Computed properties of VWNi8 (Pmmn)

This crystal was modelled from VNi4 (Immm) by making a 2 + 2 superlattice of V and W (010) planes.

How was it computed?
The geometry is from r2SCAN (VASP, 500 eV cutoff) under symmetry constraints. Values from PBEsol (VASP) and the machine-learned potential MACE-MPA-0 follow a separate relaxation.

Computing times, on virtual CPUs of a shared Intel Xeon server
Method | k-points | One run
r2SCAN (VASP) | 12×4×3 | 7.1 min on 16 CPUs
PBEsol (VASP) | 12×4×3 | 3.2 min on 12 CPUs
r2SCAN-L (VASP) | 12×4×3 | 4 min on 16 CPUs
MACE-MPA-0 | n/a | under 1 s on 1 CPU
One run is the wall time to compute the 20-atom cell from scratch, at fixed geometry with those k-points, plus any analysis of its bands, orbitals and charges, which differs between methods.

The properties listed below are for a state with no moment on Ni. The density of states is a broadened average over interpolated bands, and can be 20% or more from the value at the Fermi level itself. The k-mesh alone can make changes of about 3% in the density of states, so its trend here is hardly resolved. A review of the runs doubts the density of states, as the average over energy may be far from the value at the Fermi level itself, and can even change the other way.

What does the calculation predict?
Method | Formation energy (eV/atom) | Volume per atom (Å³) | Bulk modulus (GPa) | Density of states within 0.4 eV of E_F (states/eV per atom)
r2SCAN | −0.016 | 11.22 | n/a | 1.33
PBEsol | −0.077 | 11.11 | n/a | 1.38
MACE-MPA-0 | −0.061 | 11.57 | 208 | n/a

It has no band gap in r2SCAN, and the states at the Fermi level are mainly Ni d.

What is known of its stability?
At 0 K, MACE-MPA-0 finds no imaginary vibration in a supercell of 80 atoms.

Where are the atoms?
The crystal is orthorhombic (Pmmn). Its primitive cell in extended XYZ format, in Å:
20
Lattice="0 2.5409 0 0 0 7.0815 12.4747 0 0" pbc="T T T"
W 0 0 0.003
W 6.237 1.27 1.768
V 0 0 3.538
V 6.237 1.27 5.314
Ni 2.502 0 0.001
Ni 2.515 0 3.54
Ni 8.739 1.27 1.769
Ni 8.752 1.27 5.312
Ni 9.973 0 0.001
Ni 9.96 0 3.54
Ni 3.735 1.27 1.769
Ni 3.723 1.27 5.312
Ni 4.958 0 7.029
Ni 4.962 0 3.594
Ni 11.195 1.27 1.823
Ni 11.2 1.27 5.258
Ni 7.517 0 7.029
Ni 7.512 0 3.594
Ni 1.28 1.27 1.823
Ni 1.275 1.27 5.258